Relaxed structures: ScInAl4N6

In ScInAl4N6, every In atom was replaced by Ga or Y. Each began in the structure of ScInAl4N6, and the atoms and the lattice relaxed within its symmetry.

ScGaAl4N6 (Cm), relaxed in PBEsol (Quantum ESPRESSO):
{"group": "Cm", "cell": {"a": 5.536, "b": 9.601, "c": 5.033, "beta": 90.09}, "sites": [["Al", "4b", 0.1652, 0.1677, 0.0107], ["Al", "4b", 0.3377, 0.3292, 0.5087], ["Ga", "2a", 0.3254, 0, 0.5095], ["N", "2a", 0.1761, 0.5, 0.5986], ["N", "2a", 0.3053, 0, 0.1214], ["N", "4b", 0.1633, 0.1707, 0.6327], ["N", "4b", 0.3464, 0.3195, 0.133], ["Sc", "2a", 0.1679, 0.5, 0.0242]]}

ScGaAl4N6 (Cm), held on the lattice of ScInAl4N6, relaxed in PBEsol (Quantum ESPRESSO):
{"group": "Cm", "cell": {"a": 5.623, "b": 9.781, "c": 5.106, "beta": 90.14}, "sites": [["Al", "4b", 0.1653, 0.1677, 0.0111], ["Al", "4b", 0.3377, 0.3292, 0.5083], ["Ga", "2a", 0.325, 0, 0.509], ["N", "2a", 0.1765, 0.5, 0.5994], ["N", "2a", 0.3056, 0, 0.1214], ["N", "4b", 0.1635, 0.1707, 0.6328], ["N", "4b", 0.3459, 0.3197, 0.1329], ["Sc", "2a", 0.168, 0.5, 0.0241]]}
